Relaxed structures: ZrTiIr

In ZrTiIr, one Zr atom in 12 was replaced by Y or Hf. All runs used one cell of 36 atoms, in which the atoms and the lattice relaxed.

ZrTiIr (C2/m), relaxed in r2SCAN:
{"group": "C2/m", "cell": {"a": 8.979, "b": 5.376, "c": 5.51, "beta": 127.85}, "sites": [["Ir", "2a", 0, 0, 0], ["Ir", "2c", 0, 0, 0.5], ["Ti", "4e", 0.25, 0.25, 0], ["Zr", "4i", 0.1324, 0.5, 0.3825]]}

ZrTiIr (started in C2/m), relaxed in PBEsol (doubtful: it relaxed to a cell whose proportions differ from the given one's by over 8%):
{"group": "Imma", "cell": {"a": 5.295, "b": 5.462, "c": 7.081}, "sites": [["Ir", "4a", 0, 0, 0], ["Ti", "4c", 0.25, 0.25, 0.25], ["Zr", "4e", 0, 0.25, 0.6315]]}

Y substituting for Zr in ZrTiIr (C2/m), 1 in 12, relaxed in r2SCAN:
36
Lattice="0 -5.5292 -7.094 0 -5.527 7.0924 -8.0913 2.7646 3.547" pbc="T T T"
Zr 0 -6.949 -4.494
Ir -2.722 -5.536 -3.553
Zr -5.388 -4.147 -2.605
Y 0 -4.146 -2.614
Ti -1.358 -6.936 -1.764
Zr -2.711 -4.149 -0.938
Ir 0 -11.052 0
Ir 0 -8.297 0.002
Ir -5.394 -5.529 -0.002
Ir 0 -5.545 0.031
Ir -5.37 -2.772 -0.006
Ir 0 -2.746 0.03
Zr -2.701 -6.91 0.939
Zr -2.703 -1.383 0.942
Ti -1.376 -9.676 1.742
Ti -6.733 -4.171 1.783
Ti -4.044 -4.149 1.778
Ti -1.352 -4.144 1.771
Zr -5.39 -6.907 2.604
Zr 0 -6.872 2.6
Zr -5.381 -1.384 2.609
Ir -2.717 -8.286 3.539
Ir -2.693 -5.524 3.545
Ir -2.697 -2.765 3.545
Zr -5.391 -4.145 4.486
Zr 0 -4.146 4.487
Ti -6.716 -6.912 5.289
Ti -4.042 -6.906 5.31
Ti -1.357 -6.884 5.33
Ti -6.739 -1.379 5.318
Ti -4.047 -1.384 5.325
Zr -2.701 -4.142 6.151
Ir -5.374 -5.522 7.086
Ir -5.399 -2.76 7.092
Ti -6.735 -4.119 8.877
Ti -4.049 -4.142 8.857

Y substituting for Zr in ZrTiIr (C2/m), 1 in 12, relaxed in PBEsol (doubtful: it relaxed to a cell whose proportions differ from the given one's by over 8%):
36
Lattice="0 -5.4789 -7.0831 0 -5.4774 7.0819 -7.9718 2.7395 3.5416" pbc="T T T"
Zr 0 -6.883 -4.48
Ir -2.682 -5.485 -3.548
Zr -5.311 -4.109 -2.608
Y 0 -4.109 -2.613
Ti -1.339 -6.872 -1.762
Zr -2.674 -4.111 -0.93
Ir 0 -10.952 0
Ir 0 -8.221 0.001
Ir -5.314 -5.479 -0.001
Ir 0 -5.493 0.028
Ir -5.289 -2.746 -0.006
Ir 0 -2.724 0.027
Zr -2.662 -6.847 0.931
Zr -2.661 -1.37 0.933
Ti -1.352 -9.588 1.742
Ti -6.633 -4.132 1.78
Ti -3.984 -4.113 1.776
Ti -1.332 -4.107 1.77
Zr -5.311 -6.846 2.606
Zr 0 -6.814 2.602
Zr -5.298 -1.371 2.612
Ir -2.678 -8.212 3.534
Ir -2.653 -5.475 3.54
Ir -2.657 -2.74 3.54
Zr -5.31 -4.107 4.473
Zr 0 -4.108 4.475
Ti -6.62 -6.849 5.284
Ti -3.983 -6.843 5.303
Ti -1.337 -6.823 5.322
Ti -6.64 -1.367 5.311
Ti -3.988 -1.373 5.318
Zr -2.66 -4.107 6.148
Ir -5.294 -5.472 7.075
Ir -5.319 -2.735 7.081
Ti -3.989 -4.103 8.844
Ti -6.635 -4.084 8.863

Hf substituting for Zr in ZrTiIr (C2/m), 1 in 12, relaxed in r2SCAN:
36
Lattice="0 -5.5056 -7.0912 0 -5.5058 7.0913 -8.0548 2.7528 3.5456" pbc="T T T"
Ti -4.025 -4.13 -5.315
Ti -1.338 -4.129 -5.316
Zr 0 -6.876 -4.482
Ir -2.676 -5.504 -3.542
Ir -2.678 -2.754 -3.542
Zr -5.372 -4.129 -2.607
Hf 0 -4.13 -2.603
Ti -1.342 -6.88 -1.774
Ti -6.717 -1.376 -1.77
Ti -4.03 -1.377 -1.77
Ti -1.342 -1.379 -1.775
Zr -2.684 -4.127 -0.938
Ir 0 -8.257 0.001
Ir -5.37 -5.506 0
Ir 0 -5.501 -0.014
Ir -5.379 -2.751 0.003
Ir 0 -2.757 -0.013
Ir -5.377 -0.002 0.004
Ir 0 -0.002 0.002
Zr -2.684 -6.884 0.937
Zr -2.683 -1.376 0.938
Ti -6.713 -4.127 1.771
Ti -4.027 -4.129 1.772
Ti -1.341 -4.13 1.774
Ti -6.713 1.374 1.771
Zr -5.367 -6.883 2.608
Zr 0 -6.888 2.609
Zr -5.37 -1.374 2.607
Ir -2.687 -5.506 3.546
Ir -2.685 -2.753 3.545
Zr -5.371 -4.131 4.482
Zr 0 -4.13 4.485
Ti -6.714 -1.377 5.319
Ti -4.028 -1.376 5.317
Zr -2.688 -4.131 6.153
Ir -5.368 -2.753 7.092

Hf substituting for Zr in ZrTiIr (C2/m), 1 in 12, relaxed in PBEsol (doubtful: it relaxed to a cell whose proportions differ from the given one's by over 8%):
36
Lattice="0 -5.4587 -7.0826 0 -5.4593 7.0831 -7.9344 2.7293 3.5413" pbc="T T T"
Ti -3.965 -4.095 -5.309
Ti -1.319 -4.094 -5.311
Zr 0 -6.819 -4.471
Ir -2.636 -5.457 -3.538
Ir -2.638 -2.731 -3.538
Zr -5.291 -4.093 -2.61
Hf 0 -4.094 -2.606
Ti -1.322 -6.822 -1.772
Ti -6.616 -1.364 -1.769
Ti -3.97 -1.365 -1.768
Ti -1.322 -1.366 -1.773
Zr -2.646 -4.093 -0.93
Ir 0 -8.187 0.001
Ir -5.289 -5.459 0
Ir 0 -5.455 -0.012
Ir -5.298 -2.728 0.003
Ir 0 -2.733 -0.012
Ir -5.297 -0.001 0.004
Ir 0 -0.001 0.001
Zr -2.643 -6.825 0.93
Zr -2.643 -1.364 0.931
Ti -6.612 -4.093 1.77
Ti -3.967 -4.094 1.77
Ti -1.321 -4.095 1.771
Ti -6.612 1.363 1.769
Zr -5.286 -6.826 2.611
Zr 0 -6.829 2.612
Zr -5.288 -1.363 2.611
Ir -2.646 -5.459 3.542
Ir -2.645 -2.73 3.542
Zr -5.291 -4.095 4.472
Zr 0 -4.095 4.474
Ti -6.614 -1.365 5.313
Ti -3.968 -1.364 5.312
Zr -2.648 -4.096 6.152
Ir -5.288 -2.73 7.084
